Crystal record: Tl3CoF6 (I4/mmm)

The starting structure is that of Tl3CrF6 (Fm-3m), with Cr replaced by Co.

VASP relaxed the atoms and the lattice in PBE+U, with PBE PAW potentials (F, Co, Tl_d), a 520 eV cutoff, Gaussian smearing of 0.05 eV, U = 3.32 eV on Co d and 4×4×3 k-points along the computed cell's own vectors. r2SCAN was run once at that geometry, with no U, from the same starting spins. The spins are collinear and spin–orbit coupling is left out, so no moment has an orbital part. An atom's moment is the part within a sphere round it, so the atoms' moments needn't add up to the cell's. In a test, such moments on V to Ni lay typically 0.2 to 0.4 μB from measured ordered moments. In a test, a search of spin orders like the one below ended with antiparallel spins for three in four known antiferromagnets, and with parallel ones for seven in eight ferromagnets.

Computing times, on virtual CPUs of a shared server
Method | k-points | Work | Runs | Total CPU time
PBE+U (VASP) | 4×4×3 | 1 cell of 20 atoms, relaxed | 20 | 18 h
r2SCAN (VASP) | 4×4×3 | 1 cell of 20 atoms, fixed geometry | 1 | 1.8 h
A total includes any relaxation, mostly from another method's geometry, and further runs for band edges, spin states, other properties or references, whose cells and meshes can differ.

A machine-learned potential finds that the relaxed structure, once disturbed, distorts and gains about 15 meV per atom or more. The PBE+U formation energy is against the pure elements, each relaxed by the same method but with no U on Co. It includes the fitted corrections of Wang et al. (2021) that the Materials Project uses: −0.462 eV for each F and −1.638 eV for each Co. In a test on known compounds, such values lay typically 0.05 eV per atom from measured enthalpies, and over 0.18 in one case of ten. It doesn't show whether the crystal is stable against other compounds.

The crystal is tetragonal (I4/mmm). Its 20-atom cell in JSON:
{"lattice_angstrom": [[0.0, 4.589, 4.589], [0.0, -4.589, 4.589], [9.0242, 0.0, 0.0]], "species": ["F", "F", "F", "F", "F", "F", "F", "F", "F", "F", "F", "F", "Co", "Co", "Tl", "Tl", "Tl", "Tl", "Tl", "Tl"], "fractional": [[0.0, 0.0, 0.2092], [0.0, 0.0, 0.7908], [0.7141, 0.2859, 0.5], [0.2859, 0.7141, 0.5], [0.7141, 0.7141, 0.5], [0.2859, 0.2859, 0.5], [0.5, 0.5, 0.7092], [0.5, 0.5, 0.2908], [0.2141, 0.7859, 0.0], [0.7859, 0.2141, 0.0], [0.2141, 0.2141, 0.0], [0.7859, 0.7859, 0.0], [0.0, 0.0, 0.0], [0.5, 0.5, 0.5], [0.5, 0.0, 0.25], [0.5, 0.0, 0.75], [0.0, 0.0, 0.5], [0.0, 0.5, 0.75], [0.0, 0.5, 0.25], [0.5, 0.5, 0.0]]}

Spin moments in μB, in the same order of atoms:
PBE+U: 0.13 0.13 −0.09 −0.09 −0.09 −0.09 −0.13 −0.13 0.09 0.09 0.09 0.09 3.24 −3.24 0.00 0.00 −0.01 0.00 0.00 0.00
r2SCAN: −0.14 −0.14 0.10 0.10 0.10 0.10 0.14 0.14 −0.10 −0.10 −0.10 −0.10 −3.21 3.21 0.00 0.00 0.00 0.00 0.00 0.00

Net spin moment of the 20-atom cell: PBE+U gives 0.00 μB, r2SCAN gives 0.01 μB
Formation energy: PBE+U gives −2.119 eV/atom
Volume: PBE+U gives 19.00 Å³ per atom

In PBE+U the state given has antiparallel spins that cancel, and a gap at the computed k-points. Its spins started with sizes of 4 μB on Co. The cell was doubled to hold this order. The crystal was first relaxed from a start with parallel spins, and two other patterns of signs were then tried at that geometry. The lower lay 348 meV per atom of Co below the first state, so it was relaxed in its turn and is the one given. The first had parallel spins, with a net moment of 4.00 μB for this cell. An order that wasn't tried may lie lower. The same was done from low starting moments on Co, which ended 22 meV per atom higher, with no moment on Co. The relaxation kept the symmetry of the atoms and their starting spins. Any distortions of under 0.02 Å were then averaged out. The crystal started in the space group Fm-3m and ended in I4/mmm. That change may belong to this one state at 0 K, and need not be seen in a sample.